Relaxed structures: Sc2GaP

In Sc2GaP, every Ga atom was replaced by Al or Sn. Each began in the structure of Sc2GaP, and the atoms and the lattice relaxed within its symmetry.

Sc2GaP (Cmcm), relaxed in HISS:
{"group": "Cmcm", "cell": {"a": 3.892, "b": 20.842, "c": 3.827}, "sites": [["Ga", "4c", 0, 0.4613, 0.25], ["P", "4c", 0, 0.1885, 0.25], ["Sc", "4c", 0, 0.0666, 0.25], ["Sc", "4c", 0, 0.3131, 0.25]]}

Sc2AlP (Cmcm), relaxed in PBEsol:
{"group": "Cmcm", "cell": {"a": 3.628, "b": 21.508, "c": 3.961}, "sites": [["Al", "4c", 0, 0.4619, 0.75], ["P", "4c", 0, 0.191, 0.75], ["Sc", "4c", 0, 0.075, 0.75], ["Sc", "4c", 0, 0.3108, 0.75]]}

Sc2AlP (Cmcm), relaxed in HISS:
{"group": "Cmcm", "cell": {"a": 3.706, "b": 21.48, "c": 3.974}, "sites": [["Al", "4c", 0, 0.462, 0.75], ["P", "4c", 0, 0.1903, 0.75], ["Sc", "4c", 0, 0.0732, 0.75], ["Sc", "4c", 0, 0.3111, 0.75]]}

Sc2SnP (Cmcm), relaxed in PBEsol:
{"group": "Cmcm", "cell": {"a": 3.973, "b": 21.282, "c": 3.926}, "sites": [["P", "4c", 0, 0.1892, 0.25], ["Sc", "4c", 0, 0.0709, 0.25], ["Sc", "4c", 0, 0.3083, 0.25], ["Sn", "4c", 0, 0.45, 0.25]]}

Sc2SnP (Cmcm), relaxed in HSE06:
{"group": "Cmcm", "cell": {"a": 4.027, "b": 21.419, "c": 3.953}, "sites": [["P", "4c", 0, 0.1891, 0.25], ["Sc", "4c", 0, 0.0705, 0.25], ["Sc", "4c", 0, 0.308, 0.25], ["Sn", "4c", 0, 0.45, 0.25]]}

Sc2SnP (Cmcm), relaxed in HISS:
{"group": "Cmcm", "cell": {"a": 4.025, "b": 21.38, "c": 3.948}, "sites": [["P", "4c", 0, 0.189, 0.25], ["Sc", "4c", 0, 0.0702, 0.25], ["Sc", "4c", 0, 0.3081, 0.25], ["Sn", "4c", 0, 0.4501, 0.25]]}

Sc2SnP (Cmcm), held on the lattice of Sc2GaP, relaxed in r2SCAN:
{"group": "Cmcm", "cell": {"a": 3.857, "b": 21.035, "c": 3.839}, "sites": [["P", "4c", 0, 0.1893, 0.25], ["Sc", "4c", 0, 0.0709, 0.25], ["Sc", "4c", 0, 0.3091, 0.25], ["Sn", "4c", 0, 0.45, 0.25]]}

Sc2SnP (Cmcm), held on the lattice of Sc2GaP, relaxed in PBEsol:
{"group": "Cmcm", "cell": {"a": 3.699, "b": 21.048, "c": 3.859}, "sites": [["P", "4c", 0, 0.1902, 0.75], ["Sc", "4c", 0, 0.073, 0.75], ["Sc", "4c", 0, 0.3094, 0.75], ["Sn", "4c", 0, 0.4507, 0.75]]}

Sc2SnP (Cmcm), held on the lattice of Sc2GaP, relaxed in HISS:
{"group": "Cmcm", "cell": {"a": 3.891, "b": 20.845, "c": 3.827}, "sites": [["P", "4c", 0, 0.189, 0.25], ["Sc", "4c", 0, 0.07, 0.25], ["Sc", "4c", 0, 0.3092, 0.25], ["Sn", "4c", 0, 0.4501, 0.25]]}
